Crystal record: Mg4Cd4S4Te3Se (Imm2)

This crystal was built from HgZnSSe (Pmm2; itself made from Zn2SSe by substitution) by replacing Zn by Cd, then replacing Hg by Mg, then replacing 75% of the Se by Te in an ordered pattern.

The geometry is from PBEsol (our DFT code, 420 eV cutoff) under symmetry constraints. Single-point runs followed with the hybrid PBE0@PBE (GPAW). Values from the machine-learned potential PET-OMAD-S follow a separate relaxation.

Computing times, on virtual CPUs of a shared Intel Xeon (Granite Rapids) server
Method | k-points | One run
PBEsol (our DFT code) | 4×4×4 | 4.5 min on 1 CPU
r2SCAN+rVV10 (our DFT code) | 4×4×4 | 86 s on 2 CPUs
PBE0@PBE (GPAW) | 2×2×2 | not given
PET-OMAD-S | n/a | under 1 s on 1 CPU
One run is the wall time to compute the 16-atom cell from scratch, at fixed geometry with those k-points, plus any analysis of its bands, orbitals and charges, which differs between methods.

Spin-orbit coupling is left out of the properties listed below, though the crystal holds Te. The formation energy's elemental references include the S8 molecule.

The crystal is orthorhombic (Imm2). Its primitive cell in fractional coordinates:
a, b, c = 8.514, 8.514, 8.514 Å; α, β, γ = 89.02°, 60.54°, 119.41°
S 0.5031 0.7462 0.2543
S 0.4969 0.2426 0.7569
S 0.0005 0.7462 0.7569
S 0.9995 0.2426 0.2543
Cd 0.2494 0.8584 0.3911
Cd 0.2567 0.3715 0.8852
Cd 0.7433 0.8581 0.8852
Cd 0.7506 0.3595 0.3911
Te 0 0.7533 0.2467
Te 0 0.2537 0.7463
Te 0.5 0.253 0.247
Se 0.5 0.752 0.748
Mg 0.2619 0.8861 0.852
Mg 0.2501 0.3954 0.3545
Mg 0.7381 0.8861 0.3758
Mg 0.7499 0.3954 0.8547

At 0 K, PET-OMAD-S finds no imaginary vibration at the zone centre. Its PBEsol energy of mixing from MgCdSSe and MgCdSTe in the Pmm2 structure is +5 meV/atom.

Property | Method and value
Band gap (eV) | PBEsol gives 0.94, PBE0@PBE gives 2.49
Formation energy (eV/atom) | PBEsol gives −0.816, PET-OMAD-S gives −0.814
Volume per atom (Å³) | PBEsol gives 27.51, PET-OMAD-S gives 27.52
Bulk modulus (GPa) | PET-OMAD-S gives 47

In PBEsol the gap is direct in this ordered cell; the valence edge is mainly Te p.